Hexagonal GaVC2 from first principles

The starting structure is that of SiC (P6_3mc), with Si replaced by equal parts of Ga and V in one ordered arrangement.

We optimised the atoms and lattice with plane-wave PBEsol in GPAW, keeping the symmetry. We then ran the hybrid HSE06 (VASP) on the result. For comparison we relaxed it with the machine-learned potential PET-OMAD-S.

Computing times, on virtual CPUs of a shared server
Method | k-points | One run
PBEsol (GPAW) | 9×9×3 | 40 s on 2 CPUs
HSE06 (VASP) | 5×5×2 | not given
PET-OMAD-S | n/a | under 1 s on 1 CPU
One run is the wall time to compute the 8-atom cell from scratch, at fixed geometry with those k-points, plus any analysis of its bands, orbitals and charges, which differs between methods.

The HSE06 k-mesh misses a band edge, which was reached by a step of 0.53 eV along the PBEsol bands. The formation energy's elemental references include diamond-cubic C. In PBEsol, the valence edge lies off the points of symmetry and was only roughly located, which at times puts the hole mass 10% or more off.

Hexagonal, P63mc (No. 186), with a = 3.317 Å, c = 10.086 Å
C 2b (1/3, 2/3, 0.2346), 2a (0, 0, 0.0077)
V 2a (0, 0, 0.1895)
Ga 2b (1/3, 2/3, 0.4442)

V has 4 C at 1.83 to 1.97 Å; Ga has 4 C at 2.02 to 2.11 Å.

At 0 K, PBEsol finds no imaginary vibration at the zone centre. In PBEsol it is unstable against its elements.

Property | Method and value
Band gap (eV) | PBEsol gives 0.42, HSE06 gives 0.96
Formation energy (eV/atom) | PBEsol gives 0.461, PET-OMAD-S gives 0.393
Volume per atom (Å³) | PBEsol gives 12.01, PET-OMAD-S gives 11.78
Bulk modulus (GPa) | PBEsol gives 172, PET-OMAD-S gives 164
Harmonic-mean electron mass (m_e) | PBEsol gives 0.641
Harmonic-mean hole mass (m_e) | PBEsol gives 0.73
Shear modulus (GPa) | PBEsol gives 57, PET-OMAD-S gives 56
Debye temperature from elasticity (K) | PBEsol gives 492, PET-OMAD-S gives 489

In PBEsol the gap is indirect; the conduction edge is mainly V d. In VASP, PBEsol gives a formation energy of 0.405 eV/atom and a harmonic-mean hole mass of 0.80 m_e.